Relaxed structures: BaSrTi2O6

In BaSrTi2O6, every Sr atom was replaced by Ca or Pb. Each began in the structure of BaSrTi2O6, and the atoms and the lattice relaxed within its symmetry.

BaSrTi2O6 (Pmm2), relaxed in HSE06:
{"group": "Pmm2", "cell": {"a": 3.915, "b": 5.608, "c": 5.636}, "sites": [["Ba", "1b", 0, 0.5, 0.5023], ["O", "1a", 0, 0, 0.4839], ["O", "1b", 0, 0.5, 0.9886], ["O", "2h", 0.5, 0.2427, 0.7392], ["O", "2h", 0.5, 0.2504, 0.2313], ["Sr", "1a", 0, 0, 0.0121], ["Ti", "1c", 0.5, 0, 0.5175], ["Ti", "1d", 0.5, 0.5, 0.0144]]}

BaCaTi2O6 (Pmm2), unstable to distortion according to a learned potential, relaxed in HSE06:
{"group": "Pmm2", "cell": {"a": 3.879, "b": 5.573, "c": 5.637}, "sites": [["Ba", "1b", 0, 0.5, 0.5013], ["Ca", "1a", 0, 0, 0.0446], ["O", "1a", 0, 0, 0.4708], ["O", "1b", 0, 0.5, 0.9876], ["O", "2h", 0.5, 0.2438, 0.7371], ["O", "2h", 0.5, 0.246, 0.2251], ["Ti", "1c", 0.5, 0, 0.5206], ["Ti", "1d", 0.5, 0.5, 0.0107]]}

BaCaTi2O6 (Pmm2), unstable to distortion according to a learned potential, relaxed in PBEsol:
{"group": "Pmm2", "cell": {"a": 3.879, "b": 5.553, "c": 5.607}, "sites": [["Ba", "1b", 0, 0.5, 0.501], ["Ca", "1a", 0, 0, 0.0446], ["O", "1a", 0, 0, 0.4698], ["O", "1b", 0, 0.5, 0.9884], ["O", "2h", 0.5, 0.2439, 0.227], ["O", "2h", 0.5, 0.2459, 0.7382], ["Ti", "1c", 0.5, 0, 0.5174], ["Ti", "1d", 0.5, 0.5, 0.0085]]}

BaCaTi2O6 (Pmm2), unstable to distortion according to a learned potential, relaxed in r2SCAN:
{"group": "Pmm2", "cell": {"a": 3.892, "b": 5.587, "c": 5.645}, "sites": [["Ba", "1b", 0, 0.5, 0.501], ["Ca", "1a", 0, 0, 0.0431], ["O", "1a", 0, 0, 0.4704], ["O", "1b", 0, 0.5, 0.9882], ["O", "2h", 0.5, 0.2441, 0.7383], ["O", "2h", 0.5, 0.245, 0.2258], ["Ti", "1c", 0.5, 0, 0.5192], ["Ti", "1d", 0.5, 0.5, 0.01]]}

BaPbTi2O6 (Pmm2), unstable to distortion according to a learned potential, relaxed in HSE06:
{"group": "Pmm2", "cell": {"a": 3.913, "b": 5.663, "c": 5.74}, "sites": [["Ba", "1b", 0, 0.5, 0.5041], ["O", "1a", 0, 0, 0.4686], ["O", "1b", 0, 0.5, 0.9855], ["O", "2h", 0.5, 0.2469, 0.7287], ["O", "2h", 0.5, 0.2539, 0.2263], ["Pb", "1a", 0, 0, 0.0475], ["Ti", "1c", 0.5, 0, 0.5304], ["Ti", "1d", 0.5, 0.5, 0.0137]]}

BaPbTi2O6 (Pmm2), unstable to distortion according to a learned potential, relaxed in r2SCAN:
{"group": "Pmm2", "cell": {"a": 3.931, "b": 5.67, "c": 5.733}, "sites": [["Ba", "1b", 0, 0.5, 0.5029], ["O", "1a", 0, 0, 0.4694], ["O", "1b", 0, 0.5, 0.9867], ["O", "2h", 0.5, 0.2477, 0.7304], ["O", "2h", 0.5, 0.2524, 0.2277], ["Pb", "1a", 0, 0, 0.0445], ["Ti", "1c", 0.5, 0, 0.5281], ["Ti", "1d", 0.5, 0.5, 0.0121]]}

BaCaTi2O6 (Pmm2), held on the lattice of BaSrTi2O6, relaxed in HSE06:
{"group": "Pmm2", "cell": {"a": 3.915, "b": 5.608, "c": 5.636}, "sites": [["Ba", "1b", 0, 0.5, 0.5021], ["Ca", "1a", 0, 0, 0.0466], ["O", "1a", 0, 0, 0.4708], ["O", "1b", 0, 0.5, 0.9881], ["O", "2h", 0.5, 0.2438, 0.7355], ["O", "2h", 0.5, 0.2467, 0.2241], ["Ti", "1c", 0.5, 0, 0.5213], ["Ti", "1d", 0.5, 0.5, 0.0115]]}

BaCaTi2O6 (Pmm2), held on the lattice of BaSrTi2O6, relaxed in PBEsol:
{"group": "Pmm2", "cell": {"a": 3.917, "b": 5.581, "c": 5.595}, "sites": [["Ba", "1b", 0, 0.5, 0.5014], ["Ca", "1a", 0, 0, 0.0455], ["O", "1a", 0, 0, 0.4706], ["O", "1b", 0, 0.5, 0.9895], ["O", "2h", 0.5, 0.2442, 0.2264], ["O", "2h", 0.5, 0.2462, 0.737], ["Ti", "1c", 0.5, 0, 0.5173], ["Ti", "1d", 0.5, 0.5, 0.0087]]}

BaCaTi2O6 (Pmm2), held on the lattice of BaSrTi2O6, relaxed in r2SCAN:
{"group": "Pmm2", "cell": {"a": 3.932, "b": 5.621, "c": 5.642}, "sites": [["Ba", "1b", 0, 0.5, 0.5016], ["Ca", "1a", 0, 0, 0.0451], ["O", "1a", 0, 0, 0.4706], ["O", "1b", 0, 0.5, 0.989], ["O", "2h", 0.5, 0.2442, 0.7367], ["O", "2h", 0.5, 0.2455, 0.2249], ["Ti", "1c", 0.5, 0, 0.5197], ["Ti", "1d", 0.5, 0.5, 0.0106]]}
